Crystal record: TiReS2Te2 (P-6m2)

This crystal was modelled from MoReS2Te2 (P-6m2; itself made from MoS2 by substitution) by replacing Mo by Ti.

PBE+D3(BJ): plane-wave DFT (VASP), gave the structure

Computing times, on virtual CPUs of a shared server
Method | k-points | One run
PBE+D3(BJ) (VASP) | 12×12×3 | 4.3 min on 2 CPUs
MS2 (VASP) | 12×12×3 | 52 min on 1 CPU
One run is the wall time to compute the 6-atom cell from scratch, at fixed geometry with those k-points, plus any analysis of its bands, orbitals and charges, which differs between methods.

A machine-learned potential finds that this structure, once disturbed, distorts and gains at least 25 meV per atom. The density of states is a broadened average over interpolated bands, and can be 20% or more from the value at the Fermi level itself. The formation energy's elemental references include the S8 molecule. The spins were started parallel, and another order may lie lower.

The crystal is hexagonal (P-6m2). Its primitive cell in extended XYZ format, in Å:
6
Lattice="3.3692 0 0 -1.6846 2.9178 0 0 0 12.2247" pbc="T T T"
S 1.685 0.973 4.631
S 1.685 0.973 7.594
Ti 0 1.945 6.112
Te 0 1.945 1.879
Te 0 1.945 10.346
Re 1.685 0.973 0

Property | PBE+D3(BJ)
Formation energy (eV/atom) | −0.585
Spin moment per atom (μB) | 0.10
Volume per atom (Å³) | 20.03
Density of states at E_F (states/eV per atom) | 0.70

It has no band gap in PBE+D3(BJ), and the states at the Fermi level are mainly Re d and Ti d.